Relaxed structures: ZrSnS2Se2

In ZrSnS2Se2, every Zr atom was replaced by Ti, Ge, Mo or Hf. Each began in the structure of ZrSnS2Se2, and the atoms and the lattice relaxed within its symmetry.

TiSnS2Se2 (P3m1), relaxed in rev-vdW-DF2 (VASP):
{"group": "P3m1", "cell": {"a": 3.63, "c": 23.729}, "sites": [["S", "1b", "1/3", "2/3", 0.5572], ["S", "1b", "1/3", "2/3", 0.8054], ["S", "1c", "2/3", "1/3", 0.1979], ["S", "1c", "2/3", "1/3", 0.6786], ["Se", "1b", "1/3", "2/3", 0.0735], ["Se", "1b", "1/3", "2/3", 0.3168], ["Se", "1c", "2/3", "1/3", 0.4384], ["Se", "1c", "2/3", "1/3", 0.9322], ["Sn", "1a", 0, 0, 0.0029], ["Sn", "1a", 0, 0, 0.7419], ["Ti", "1a", 0, 0, 0.2513], ["Ti", "1a", 0, 0, 0.504]]}

GeSnS2Se2 (P3m1), relaxed in rev-vdW-DF2 (VASP):
{"group": "P3m1", "cell": {"a": 3.655, "c": 23.81}, "sites": [["Ge", "1a", 0, 0, 0.252], ["Ge", "1a", 0, 0, 0.5033], ["S", "1b", "1/3", "2/3", 0.5604], ["S", "1b", "1/3", "2/3", 0.8056], ["S", "1c", "2/3", "1/3", 0.1947], ["S", "1c", "2/3", "1/3", 0.68], ["Se", "1b", "1/3", "2/3", 0.0723], ["Se", "1b", "1/3", "2/3", 0.3149], ["Se", "1c", "2/3", "1/3", 0.4403], ["Se", "1c", "2/3", "1/3", 0.9318], ["Sn", "1a", 0, 0, 0.0021], ["Sn", "1a", 0, 0, 0.7425]]}

MoSnS2Se2 (P3m1), unstable to distortion according to a learned potential, relaxed in rev-vdW-DF2 (VASP):
{"group": "P3m1", "cell": {"a": 3.553, "c": 23.799}, "sites": [["Mo", "1a", 0, 0, 0.2515], ["Mo", "1a", 0, 0, 0.5035], ["S", "1b", "1/3", "2/3", 0.5605], ["S", "1b", "1/3", "2/3", 0.8048], ["S", "1c", "2/3", "1/3", 0.1944], ["S", "1c", "2/3", "1/3", 0.6762], ["Se", "1b", "1/3", "2/3", 0.0762], ["Se", "1b", "1/3", "2/3", 0.319], ["Se", "1c", "2/3", "1/3", 0.4359], ["Se", "1c", "2/3", "1/3", 0.9331], ["Sn", "1a", 0, 0, 0.0047], ["Sn", "1a", 0, 0, 0.7403]]}

HfSnS2Se2 (P3m1), relaxed in rev-vdW-DF2 (VASP):
{"group": "P3m1", "cell": {"a": 3.722, "c": 24.092}, "sites": [["Hf", "1a", 0, 0, 0.2486], ["Hf", "1a", 0, 0, 0.507], ["S", "1b", "1/3", "2/3", 0.5642], ["S", "1b", "1/3", "2/3", 0.8077], ["S", "1c", "2/3", "1/3", 0.1914], ["S", "1c", "2/3", "1/3", 0.6855], ["Se", "1b", "1/3", "2/3", 0.0661], ["Se", "1b", "1/3", "2/3", 0.3154], ["Se", "1c", "2/3", "1/3", 0.4401], ["Se", "1c", "2/3", "1/3", 0.9297], ["Sn", "1a", 0, 0, 0.7465], ["Sn", "1a", 0, 0, 0.9979]]}

MoSnS2Se2 (P3m1), held on the lattice of ZrSnS2Se2, spin-polarized, relaxed in rev-vdW-DF2 (VASP):
{"group": "P3m1", "cell": {"a": 3.741, "c": 23.991}, "sites": [["Mo", "1a", 0, 0, 0.2534], ["Mo", "1a", 0, 0, 0.5019], ["S", "1b", "1/3", "2/3", 0.5531], ["S", "1b", "1/3", "2/3", 0.7991], ["S", "1c", "2/3", "1/3", 0.2023], ["S", "1c", "2/3", "1/3", 0.6762], ["Se", "1b", "1/3", "2/3", 0.0756], ["Se", "1b", "1/3", "2/3", 0.3174], ["Se", "1c", "2/3", "1/3", 0.438], ["Se", "1c", "2/3", "1/3", 0.9384], ["Sn", "1a", 0, 0, 0.007], ["Sn", "1a", 0, 0, 0.7376]]}
